Crystal record: TaMoRh8 (Cmmm)

TaMoRh8 was modelled from MoPt4 (I4/mmm) by replacing Pt by Rh, then replacing 50% of the Mo by Ta in an ordered pattern.

Our DFT code relaxed the cell in r2SCAN, with our DFT code's soft PAW datasets, plane waves to 500 eV, Gaussian smearing of 0.1 eV. That geometry also served for RPA@r2SCAN (VASP). A copy was also relaxed with the hybrid HSE06 (our DFT code).

Computing times, on virtual CPUs of a shared AMD EPYC server
Method | k-points | One run
r2SCAN (our DFT code) | 8×8×8 | 2.3 min on 1 CPU
rMS-RPBEl (VASP) | 8×8×8 | not given
r2SCAN+rVV10 (our DFT code) | 8×8×8 | 2.1 min on 1 CPU
HSE06 (our DFT code) | 8×8×8 | 85 s on 16 CPUs
HISS (our DFT code) | 8×8×8 | 78 s on 16 CPUs
RPA@r2SCAN (VASP) | n/a | not given
PBEsol+DMFT (w2dynamics) | 10×10×10 | not given
One run is the wall time to compute the 10-atom cell from scratch, at fixed geometry with those k-points, plus any analysis of its bands, orbitals and charges, which differs between methods. The RPA's time for a cell covers about twenty starts of its program, on the primitive cell and several k-meshes, which count as one run. DMFT's k-points and times are for primitive cells, which can have fewer atoms, and one run covers its bands and all the iterations of its loop.

The RPA's numerical error is about 5 meV per atom in a crystal with a clear gap and 15 in one without, or at times three times that, so it doesn't resolve smaller differences. HSE06 tends to make a metal's bands too wide and its moments too large, so a GGA is often nearer to measurement. The density of states is a broadened average over interpolated bands, and can be 20% or more from the value at the Fermi level itself.

{"space_group": "Cmmm (No. 65)", "abc_angstrom": [3.855, 19.217, 3.855], "angles": [90, 90, 90], "sites": [["Ta", "2a", 0, 0, 0], ["Mo", "2c", 0, 0.5, 0.5], ["Rh", "4i", 0, 0.2025, 0], ["Rh", "4j", 0, 0.2975, 0.5], ["Rh", "4i", 0, 0.3991, 0], ["Rh", "4j", 0, 0.1011, 0.5]]}

At 0 K, PBEsol in our DFT code finds no imaginary vibration at the zone centre. Its r2SCAN energy of mixing from MoRh4 and TaRh4 in the I4/mmm structure is −14 meV/atom. In RPA@r2SCAN (VASP), at the r2SCAN geometry, this crystal's energy of mixing from MoRh4 and TaRh4 in the I4/mmm structure is −15.3 meV/atom. Between two structures, the frozen 4f shell of Ta can add up to 5 meV per atom for each 1% by which their volumes differ.

Property | r2SCAN | HSE06 | RPA@r2SCAN
Formation energy (eV/atom) | −0.155 | −0.200 | −0.150
Volume per atom (Å³) | 14.28 | 14.08 | n/a
Bulk modulus (GPa) | 269 | n/a | n/a
Density of states within 0.4 eV of E_F (states/eV per atom) | 1.08 | 0.71 | n/a
Shear modulus (GPa) | 137 | n/a | n/a

It has no band gap in r2SCAN, and the states at the Fermi level are mainly Rh d. It has none in HSE06 or HISS either. Dynamical mean-field theory (PBEsol+DMFT in w2dynamics; U = 3.2 eV and J = 0.53 eV on Mo d; U = 4.5 eV and J = 0.67 eV on Rh d) describes the paramagnet at 600 K. Such results depend on U and J. The paramagnet is a Fermi liquid. It has a mass enhancement of 1.2 and no large unscreened d moment.